Computed properties of CTiV (P-3m1)

This crystal was modelled from CV2 (P-3m1) by making a 2 + 2 superlattice of V and Ti (0001) planes.

Structure relaxed by PBEsol in our DFT code. Relaxed separately: the machine-learned potential PET-MAD-S 1.6.

Computing times, on virtual CPUs of a shared AMD EPYC server
Method | k-points | One run
PBEsol (our DFT code) | 14×14×4 | 28 s on 1 CPU
r2SCAN (our DFT code) | 14×14×4 | 35 s on 1 CPU
TM (VASP) | 14×14×4 | not given
HSE06 (our DFT code) | 13×13×4 | 35 s on 4 CPUs
PET-MAD-S 1.6 | n/a | under 1 s on 1 CPU
One run is the wall time to compute the 6-atom cell from scratch, at fixed geometry with those k-points, plus any analysis of its bands, orbitals and charges, which differs between methods.

The formation energy's elemental references include diamond-cubic C. The plasma energy is the unscreened one, from the bands' slopes on the Fermi surface, which was sampled on a fine grid of its own, and not on the k-mesh. It is not the plasmon's energy, which is shifted by transitions between bands. Among metals that have been measured, Drude fits to optical data mostly come within 10% of such values for simple and noble metals. They are up to about 40% lower for transition metals and their compounds, and lower still for strongly correlated ones. The mean over directions is a root mean square. The product ρλ of resistivity and mean free path follows from the Fermi surface alone, which was sampled on a fine grid of its own, and not on the k-mesh. It assumes one mean free path λ for all electrons, and gives neither ρ nor λ by itself. The smaller it is, the less resistivity a thin film's or wire's surfaces add. As a guide to real films it is rough: among metals that have been measured, fits to resistivity against thickness match it for some, and are larger for most, at times tenfold. The mean over directions is a harmonic one.

The crystal is trigonal (P-3m1). Its primitive cell in fractional coordinates:
a, b, c = 2.93, 2.93, 9.387 Å; α, β, γ = 90°, 90°, 120°
C 0 0 0.9851
C 0 0 0.5149
Ti 0.3333 0.6667 0.1168
Ti 0.6667 0.3333 0.3832
V 0.3333 0.6667 0.6303
V 0.6667 0.3333 0.8697

Formation energy (eV/atom): PBEsol gives −0.579, PET-MAD-S 1.6 gives −0.684
Volume per atom (Å³): PBEsol gives 11.63, PET-MAD-S 1.6 gives 11.88
Drude plasma energy (mean over directions), in eV: PBEsol gives 3.15
Resistivity times mean free path, ρλ (mean over directions), in 10⁻¹⁶ Ω m²: PBEsol gives 14.5

It has no band gap in PBEsol, and the states at the Fermi level are mainly Ti d and V d. It has none in HSE06 either.

At 0 K, PBEsol finds an imaginary vibration in a supercell of 300 atoms, which may only come from too few k-points, though PBEsol in the program Quantum ESPRESSO finds no imaginary vibration at the zone centre.